Relaxed structures: HgBr

In HgBr, every Br atom was replaced by F, Cl or I. Each began in the structure of HgBr, and the atoms and the lattice relaxed within its symmetry.

HgBr (I4/mmm), relaxed in LDA (CP2K):
{"group": "I4/mmm", "cell": {"a": 4.458, "c": 11.205}, "sites": [["Br", "4e", 0, 0, 0.3467], ["Hg", "4e", 0, 0, 0.1152]]}

HgF (I4/mmm), relaxed in rev-vdW-DF2 (VASP):
{"group": "I4/mmm", "cell": {"a": 3.685, "c": 11.062}, "sites": [["F", "4e", 0, 0, 0.3137], ["Hg", "4e", 0, 0, 0.116]]}

HgI (I4/mmm), relaxed in rev-vdW-DF2 (VASP):
{"group": "I4/mmm", "cell": {"a": 4.891, "c": 11.852}, "sites": [["Hg", "4e", 0, 0, 0.1123], ["I", "4e", 0, 0, 0.3493]]}

HgI (I4/mmm), relaxed in LDA (CP2K):
{"group": "I4/mmm", "cell": {"a": 4.695, "c": 11.717}, "sites": [["Hg", "4e", 0, 0, 0.1119], ["I", "4e", 0, 0, 0.3506]]}

HgCl (I4/mmm), held on the lattice of HgBr, relaxed in LDA (CP2K):
{"group": "I4/mmm", "cell": {"a": 4.457, "c": 11.205}, "sites": [["Cl", "4e", 0, 0, 0.3333], ["Hg", "4e", 0, 0, 0.1153]]}
